Relaxed structures: MgSn2

In MgSn2, one Mg atom in 8 was replaced by Mn, Zn or In. All runs used one cell of 24 atoms, in which the atoms and the lattice relaxed.

MgSn2 (R32), relaxed in PBEsol:
{"group": "R32", "cell": {"a": 5.685, "c": 15.807}, "sites": [["Mg", "6c", 0, 0, 0.3304], ["Sn", "3a", 0, 0, 0], ["Sn", "9e", 0, 0.672, 0.5]]}

Mn substituting for Mg in MgSn2 (R32), 1 in 8, spin-polarized, relaxed in PBEsol:
{"group": "R3", "cell": {"a": 11.348, "c": 15.709}, "sites": [["Mg", "3a", 0, 0, 0.6815], ["Mg", "9b", 0.0027, 0.5029, 0.3323], ["Mg", "9b", 0.1717, 0.8277, 0.0006], ["Mn", "3a", 0, 0, 0.2921], ["Sn", "3a", 0, 0, 0.9891], ["Sn", "9b", 0.001, 0.6698, 0.8335], ["Sn", "9b", 0.0437, 0.522, 0.0057], ["Sn", "9b", 0.1582, 0.4903, 0.4995], ["Sn", "9b", 0.1674, 0.4992, 0.8239], ["Sn", "9b", 0.1699, 0.0137, 0.5169]]}

Zn substituting for Mg in MgSn2 (R32), 1 in 8, relaxed in PBEsol:
{"group": "R3", "cell": {"a": 11.353, "c": 15.753}, "sites": [["Mg", "3a", 0, 0, 0.6685], ["Mg", "9b", 0.1671, 0.83, 0.6647], ["Mg", "9b", 0.1744, 0.8246, 0.0033], ["Sn", "3a", 0, 0, 0.0031], ["Sn", "9b", 0.0026, 0.6684, 0.8331], ["Sn", "9b", 0.0043, 0.17, 0.1703], ["Sn", "9b", 0.0076, 0.1711, 0.8363], ["Sn", "9b", 0.0097, 0.1667, 0.4945], ["Sn", "9b", 0.1713, 0.3488, 0.3307], ["Zn", "3a", 0, 0, 0.3294]]}

In substituting for Mg in MgSn2 (R32), 1 in 8, relaxed in PBEsol:
{"group": "R3", "cell": {"a": 11.367, "c": 15.939}, "sites": [["In", "3a", 0, 0, 0.3304], ["Mg", "3a", 0, 0, 0.6717], ["Mg", "9b", 0.1658, 0.8315, 0.6645], ["Mg", "9b", 0.1694, 0.3431, 0.0019], ["Sn", "3a", 0, 0, 0.9999], ["Sn", "9b", 0.0024, 0.6667, 0.8332], ["Sn", "9b", 0.003, 0.1694, 0.8352], ["Sn", "9b", 0.0033, 0.1648, 0.5023], ["Sn", "9b", 0.1632, 0.496, 0.8297], ["Sn", "9b", 0.1709, 0.8288, 0.3326]]}
